Relaxed structures: PdTe2

In PdTe2, every Te atom was replaced by S or Se. Each began in the structure of PdTe2, and the atoms and the lattice relaxed within its symmetry.

PdTe2 (P-3m1), relaxed in r2SCAN+rVV10 (our DFT code):
{"group": "P-3m1", "cell": {"a": 4.051, "c": 5.172}, "sites": [["Pd", "1a", 0, 0, 0], ["Te", "2d", "1/3", "2/3", 0.2655]]}

PdTe2 (P-3m1), relaxed in SCAN+rVV10 (VASP):
{"group": "P-3m1", "cell": {"a": 4.035, "c": 5.041}, "sites": [["Pd", "1a", 0, 0, 0], ["Te", "2d", "1/3", "2/3", 0.2694]]}

PdS2 (P-3m1), relaxed in r2SCAN+rVV10 (our DFT code):
{"group": "P-3m1", "cell": {"a": 3.558, "c": 4.792}, "sites": [["Pd", "1a", 0, 0, 0], ["S", "2d", "1/3", "2/3", 0.257]]}

PdS2 (P-3m1), relaxed in vdW-DF2 (SIESTA):
{"group": "P-3m1", "cell": {"a": 3.682, "c": 5.336}, "sites": [["Pd", "1a", 0, 0, 0], ["S", "2d", "1/3", "2/3", 0.2458]]}

PdSe2 (P-3m1), relaxed in SCAN+rVV10 (VASP):
{"group": "P-3m1", "cell": {"a": 3.747, "c": 4.908}, "sites": [["Pd", "1a", 0, 0, 0], ["Se", "2d", "1/3", "2/3", 0.2607]]}

PdSe2 (P-3m1), relaxed in vdW-DF2 (SIESTA):
{"group": "P-3m1", "cell": {"a": 3.919, "c": 5.411}, "sites": [["Pd", "1a", 0, 0, 0], ["Se", "2d", "1/3", "2/3", 0.2579]]}

PdSe2 (P-3m1), held on the lattice of PdTe2, relaxed in r2SCAN+rVV10 (our DFT code):
{"group": "P-3m1", "cell": {"a": 4.051, "c": 5.172}, "sites": [["Pd", "1a", 0, 0, 0], ["Se", "2d", "1/3", "2/3", 0.2247]]}

PdSe2 (P-3m1), held on the lattice of PdTe2, relaxed in rVV10 (our DFT code):
{"group": "P-3m1", "cell": {"a": 4.134, "c": 5.302}, "sites": [["Pd", "1a", 0, 0, 0], ["Se", "2d", "1/3", "2/3", 0.2255]]}

PdSe2 (P-3m1), held on the lattice of PdTe2, relaxed in SCAN+rVV10 (VASP):
{"group": "P-3m1", "cell": {"a": 4.035, "c": 5.041}, "sites": [["Pd", "1a", 0, 0, 0], ["Se", "2d", "1/3", "2/3", 0.2289]]}

PdSe2 (P-3m1), held on the lattice of PdTe2, relaxed in vdW-DF2 (SIESTA):
{"group": "P-3m1", "cell": {"a": 4.262, "c": 5.739}, "sites": [["Pd", "1a", 0, 0, 0], ["Se", "2d", "1/3", "2/3", 0.2194]]}
